Relaxed structures: Sc3In

The outermost plane of In on both faces of a (111) film of Sc3In was replaced by Mg, Al or Cd. The film has 12 atoms in its cell. They relaxed, at the in-plane lattice that an earlier step gave it.

A (111) film of Sc3In, about 8 Å thick, relaxed in PBEsol (VASP):
12
Lattice="6.2999 0 0 -3.1499 5.4558 0 0 0 18.1526" pbc="T T F"
Sc 0 1.838 6.463
Sc -1.558 4.537 6.463
Sc 1.558 4.537 6.463
In 3.15 1.819 6.554
Sc 1.575 0.909 9.076
Sc 4.725 0.909 9.076
In 0 3.637 9.076
Sc 3.15 3.637 9.076
In 0 0 11.598
Sc -1.558 2.738 11.69
Sc 1.558 2.738 11.69
Sc 0 5.437 11.69

A (111) film of Sc3In, about 8 Å thick, with Mg for the outermost In, relaxed in PBEsol (VASP):
12
Lattice="6.2999 0 0 -3.1499 5.4558 0 0 0 18.2187" pbc="T T F"
Sc 0 1.843 6.511
Mg 3.15 1.819 6.508
Sc -1.553 4.534 6.511
Sc 1.553 4.534 6.511
Sc 1.575 0.909 9.109
Sc 4.725 0.909 9.109
In 0 3.637 9.109
Sc 3.15 3.637 9.109
Mg 0 0 11.71
Sc -1.553 2.74 11.708
Sc 1.553 2.74 11.708
Sc 0 5.431 11.708

A (111) film of Sc3In, about 8 Å thick, with Al for the outermost In, relaxed in PBEsol (VASP):
12
Lattice="6.2999 0 0 -3.1499 5.4558 0 0 0 18.2187" pbc="T T F"
Sc 0 1.835 6.512
Sc -1.561 4.539 6.512
Sc 1.561 4.539 6.512
Al 3.15 1.819 6.731
Sc 1.575 0.909 9.109
Sc 4.725 0.909 9.109
In 0 3.637 9.109
Sc 3.15 3.637 9.109
Al 0 0 11.488
Sc -1.561 2.736 11.707
Sc 1.561 2.736 11.707
Sc 0 5.44 11.707

A (111) film of Sc3In, about 8 Å thick, with Cd for the outermost In, relaxed in PBEsol (VASP):
12
Lattice="6.2999 0 0 -3.1499 5.4558 0 0 0 18.2187" pbc="T T F"
Sc 0 1.849 6.505
Sc -1.548 4.531 6.505
Sc 1.548 4.531 6.505
Cd 3.15 1.819 6.646
Sc 1.575 0.909 9.109
Sc 4.725 0.909 9.109
In 0 3.637 9.109
Sc 3.15 3.637 9.109
Cd 0 0 11.572
Sc -1.548 2.743 11.714
Sc 1.548 2.743 11.714
Sc 0 5.425 11.714
